Relaxed structures: RuIn3

In RuIn3, every Ru atom was replaced by Fe or Os. Each began in the structure of RuIn3, and the atoms and the lattice relaxed within its symmetry.

RuIn3 (P42/mnm), relaxed in HSE06 (VASP):
{"group": "P4_2/mnm", "cell": {"a": 7.006, "c": 7.265}, "sites": [["In", "4c", 0, 0.5, 0], ["In", "8j", 0.1551, 0.8449, 0.2631], ["Ru", "4g", 0.1553, 0.1553, 0.5]]}

RuIn3 (P42/mnm), relaxed in PBEsol (VASP):
{"group": "P4_2/mnm", "cell": {"a": 6.985, "c": 7.235}, "sites": [["In", "4c", 0, 0.5, 0], ["In", "8j", 0.1562, 0.8438, 0.2626], ["Ru", "4g", 0.1539, 0.1539, 0.5]]}

OsIn3 (P42/mnm), relaxed in PBEsol (VASP):
{"group": "P4_2/mnm", "cell": {"a": 6.998, "c": 7.301}, "sites": [["In", "4c", 0, 0.5, 0], ["In", "8j", 0.1567, 0.8433, 0.2633], ["Os", "4g", 0.1547, 0.1547, 0.5]]}
